Orthorhombic La4Ni4As2SbP from first principles

This crystal was built from La2Ni2AsP (P-6m2) by replacing 50% of the P by Sb in an ordered pattern.

We optimised the atoms and lattice with plane-wave r2SCAN in our DFT code, keeping the symmetry. For comparison we relaxed it with the hybrid HSE06 (our DFT code) and PBEsol (our DFT code).

Computing times, on virtual CPUs of a shared AMD EPYC server
Method | k-points | One run
r2SCAN (our DFT code) | 8×8×8 | 3.1 min on 2 CPUs
PBEsol (our DFT code) | 8×8×8 | 3.7 min on 1 CPU
r2SCAN (our DFT code, second run) | 8×8×8 | 1.9 min on 2 CPUs
HSE06 (our DFT code) | 8×8×8 | 2 min on 16 CPUs
PBEsol+DMFT (w2dynamics) | 8×8×8 | not given
One run is the wall time to compute the 12-atom cell from scratch, at fixed geometry with those k-points, plus any analysis of its bands, orbitals and charges, which differs between methods. DMFT's k-points and times are for primitive cells, which can have fewer atoms, and one run covers its bands and all the iterations of its loop.

The properties listed below are for a state with no moment on Ni. The formation energy's elemental references include orthorhombic P. HSE06 tends to make a metal's bands too wide and its moments too large, so a GGA is often nearer to measurement. The density of states is a broadened average over interpolated bands, and can be 20% or more from the value at the Fermi level itself.

data_La4Ni4As2SbP
_symmetry_space_group_name_H-M 'Imm2'
_symmetry_Int_Tables_number 44
_cell_length_a 4.16
_cell_length_b 16.676
_cell_length_c 7.271
_cell_angle_alpha 90
_cell_angle_beta 90
_cell_angle_gamma 90
loop_
_atom_site_label
_atom_site_fract_x
_atom_site_fract_y
_atom_site_fract_z
Sb1 0 0.5 0.3351
P1 0 0 0.3275
Ni1 0 0 0.6356
Ni2 0.5 0 0.1884
Ni3 0 0.2512 0.3362
As1 0 0.2466 0.6687
La1 0 0.1304 0.0115
La2 0 0.3754 0.9903

At 0 K, r2SCAN finds no imaginary vibration at the zone centre.

Property | r2SCAN | HSE06 | PBEsol
Formation energy (eV/atom) | −1.142 | −1.205 | −1.059
Volume per atom (Å³) | 21.02 | 20.80 | 20.30
Bulk modulus (GPa) | n/a | n/a | 104
Density of states within 0.4 eV of E_F (states/eV per atom) | 0.49 | 0.28 | 0.57
Shear modulus (GPa) | n/a | n/a | 44
Debye temperature from elasticity (K) | n/a | n/a | 298

It has no band gap in r2SCAN, and the states at the Fermi level are mainly La d and Ni d. It has none in HSE06 either. VdW-DF2 in the program VASP disagrees on the volume per atom, giving 23.01 Å³. Dynamical mean-field theory (PBEsol+DMFT in w2dynamics; U = 8.5 eV and J = 0.93 eV on Ni d; a static U of 2 eV on As p and 2 eV on P p and 2 eV on Sb p; no 4f states) describes the paramagnet at 600 K. Such results depend on U and J, and some true Mott insulators stay metals. The paramagnet is a Fermi liquid. It has a mass enhancement of 1.1 and no large unscreened d moment.